Relaxed structures: Si3CGe2

In Si3CGe2, one C atom in 5 was replaced by B or P. All runs used one cell of 30 atoms, in which the atoms and the lattice relaxed.

Si3CGe2 (I-4m2), relaxed in PBE+D3(BJ) (CP2K):
{"group": "I-4m2", "cell": {"a": 3.619, "c": 15.648}, "sites": [["C", "2d", 0, 0.5, 0.75], ["Ge", "4f", 0, 0.5, 0.0931], ["Si", "2a", 0, 0, 0], ["Si", "4e", 0, 0, 0.3128]]}

B substituting for C in Si3CGe2 (I-4m2), 1 in 5, relaxed in PBEsol (VASP):
{"group": "I-4", "cell": {"a": 8.065, "c": 15.812}, "sites": [["B", "2c", 0, 0.5, 0.25], ["C", "8g", 0.0935, 0.7986, 0.7499], ["Ge", "4f", 0, 0.5, 0.5928], ["Ge", "8g", 0.0994, 0.8015, 0.0929], ["Ge", "8g", 0.106, 0.8011, 0.4074], ["Si", "2a", 0, 0, 0], ["Si", "4e", 0, 0, 0.3129], ["Si", "8g", 0.0966, 0.3012, 0.4978], ["Si", "8g", 0.1032, 0.3015, 0.812], ["Si", "8g", 0.104, 0.2909, 0.1875]]}

P substituting for C in Si3CGe2 (I-4m2), 1 in 5, relaxed in PBEsol (VASP):
{"group": "I-4", "cell": {"a": 8.24, "c": 15.498}, "sites": [["C", "8g", 0.0831, 0.7961, 0.7498], ["Ge", "4f", 0, 0.5, 0.5938], ["Ge", "8g", 0.1046, 0.8025, 0.0931], ["Ge", "8g", 0.1054, 0.8045, 0.4078], ["P", "2c", 0, 0.5, 0.25], ["Si", "2a", 0, 0, 0], ["Si", "4e", 0, 0, 0.3123], ["Si", "8g", 0.0943, 0.3038, 0.4976], ["Si", "8g", 0.1078, 0.3061, 0.8114], ["Si", "8g", 0.1168, 0.2631, 0.1812]]}

P substituting for C in Si3CGe2 (I-4m2), 1 in 5, relaxed in PBE+D3(BJ) (CP2K):
{"group": "I-4", "cell": {"a": 8.253, "c": 15.538}, "sites": [["C", "8g", 0.0831, 0.7959, 0.7499], ["Ge", "4f", 0, 0.5, 0.5935], ["Ge", "8g", 0.104, 0.8024, 0.0931], ["Ge", "8g", 0.1055, 0.8041, 0.4078], ["P", "2c", 0, 0.5, 0.25], ["Si", "2a", 0, 0, 0], ["Si", "4e", 0, 0, 0.3127], ["Si", "8g", 0.0945, 0.3036, 0.4976], ["Si", "8g", 0.1077, 0.306, 0.8118], ["Si", "8g", 0.1166, 0.2634, 0.1815]]}
